Relaxed structures: HfSn4Se10

In HfSn4Se10, every Sn atom was replaced by Ti, Zr or W. Each began in the structure of HfSn4Se10, and the atoms and the lattice relaxed within its symmetry.

HfSn4Se10 (P-3m1), relaxed in r2SCAN+rVV10 (VASP):
{"group": "P-3m1", "cell": {"a": 3.812, "c": 31.216}, "sites": [["Hf", "1a", 0, 0, 0], ["Se", "2d", "1/3", "2/3", 0.049], ["Se", "2d", "1/3", "2/3", 0.2499], ["Se", "2d", "1/3", "2/3", 0.4503], ["Se", "2d", "1/3", "2/3", 0.6511], ["Se", "2d", "1/3", "2/3", 0.8515], ["Sn", "2c", 0, 0, 0.1992], ["Sn", "2c", 0, 0, 0.3996]]}

HfW4Se10 (P-3m1), unstable to distortion according to a learned potential, relaxed in rev-vdW-DF2 (Quantum ESPRESSO):
{"group": "P-3m1", "cell": {"a": 3.406, "c": 31.615}, "sites": [["Hf", "1a", 0, 0, 0], ["Se", "2d", "1/3", "2/3", 0.0546], ["Se", "2d", "1/3", "2/3", 0.2523], ["Se", "2d", "1/3", "2/3", 0.4522], ["Se", "2d", "1/3", "2/3", 0.6518], ["Se", "2d", "1/3", "2/3", 0.8517], ["W", "2c", 0, 0, 0.2003], ["W", "2c", 0, 0, 0.4002]]}

HfTi4Se10 (P-3m1), held on the lattice of HfSn4Se10, relaxed in r2SCAN+rVV10 (VASP):
{"group": "P-3m1", "cell": {"a": 3.813, "c": 31.214}, "sites": [["Hf", "1a", 0, 0, 0], ["Se", "2d", "1/3", "2/3", 0.0492], ["Se", "2d", "1/3", "2/3", 0.2515], ["Se", "2d", "1/3", "2/3", 0.4477], ["Se", "2d", "1/3", "2/3", 0.6432], ["Se", "2d", "1/3", "2/3", 0.8395], ["Ti", "2c", 0, 0, 0.206], ["Ti", "2c", 0, 0, 0.4022]]}

HfTi4Se10 (P-3m1), held on the lattice of HfSn4Se10, relaxed in rev-vdW-DF2 (Quantum ESPRESSO):
{"group": "P-3m1", "cell": {"a": 3.835, "c": 30.695}, "sites": [["Hf", "1a", 0, 0, 0], ["Se", "2d", "1/3", "2/3", 0.0501], ["Se", "2d", "1/3", "2/3", 0.2523], ["Se", "2d", "1/3", "2/3", 0.4483], ["Se", "2d", "1/3", "2/3", 0.6436], ["Se", "2d", "1/3", "2/3", 0.8396], ["Ti", "2c", 0, 0, 0.2063], ["Ti", "2c", 0, 0, 0.4023]]}
